Cubic K2ZrTaC6 from first principles

This crystal was derived from K2ZrTaO6 (Fm-3m) by replacing O by C.

We optimised the atoms and lattice with plane-wave r2SCAN in our DFT code, keeping the symmetry. We then ran RPA@r2SCAN (VASP) on the result. For comparison we relaxed it with the hybrid HSE06 (our DFT code) and PBEsol (our DFT code).

Computing times, on virtual CPUs of a shared AMD EPYC server
Method | k-points | One run
r2SCAN (our DFT code) | 7×7×7 | 26 s on 1 CPU
r2SCAN (GPAW) | 7×7×7 | not given
PBEsol (our DFT code) | 7×7×7 | 17 s on 1 CPU
rSCAN (GPAW) | 7×7×7 | not given
HSE06 (our DFT code) | 7×7×7 | 34 s on 6 CPUs
RPA@r2SCAN (VASP) | n/a | not given
One run is the wall time to compute the 10-atom cell from scratch, at fixed geometry with those k-points, plus any analysis of its bands, orbitals and charges, which differs between methods. The RPA's time for a cell covers about twenty starts of its program, on the primitive cell and several k-meshes, which count as one run.

The formation energy's elemental references include diamond-cubic C. The RPA's numerical error is about 5 meV per atom in a crystal with a clear gap and 15 in one without, or at times three times that, so it doesn't resolve smaller differences. HSE06 tends to make a metal's bands too wide and its moments too large, so a GGA is often nearer to measurement. The density of states is a broadened average over interpolated bands, and can be 20% or more from the value at the Fermi level itself.

data_K2ZrTaC6
_symmetry_space_group_name_H-M 'Fm-3m'
_symmetry_Int_Tables_number 225
_cell_length_a 8.737
_cell_length_b 8.737
_cell_length_c 8.737
_cell_angle_alpha 90
_cell_angle_beta 90
_cell_angle_gamma 90
loop_
_atom_site_label
_atom_site_fract_x
_atom_site_fract_y
_atom_site_fract_z
C1 0 0 0.2583
K1 0.25 0.25 0.25
Zr1 0 0 0
Ta1 0 0 0.5

Property | r2SCAN | HSE06 | PBEsol | RPA@r2SCAN
Formation energy (eV/atom) | 1.483 | 1.782 | 1.603 | 1.471
Volume per atom (Å³) | 16.67 | 16.84 | 16.18 | n/a
Density of states at E_F (states/eV per atom) | 0.61 | 0.48 | 0.61 | n/a

It has no band gap in r2SCAN, and the states at the Fermi level are mainly C p. It has none in HSE06 either. With 9×9×9 k-points in place of 7×7×7, r2SCAN gives a density of states at E_F of 0.56 states/eV per atom.

At 0 K, r2SCAN finds a vibration that is very soft or unstable. In r2SCAN it is unstable against its elements.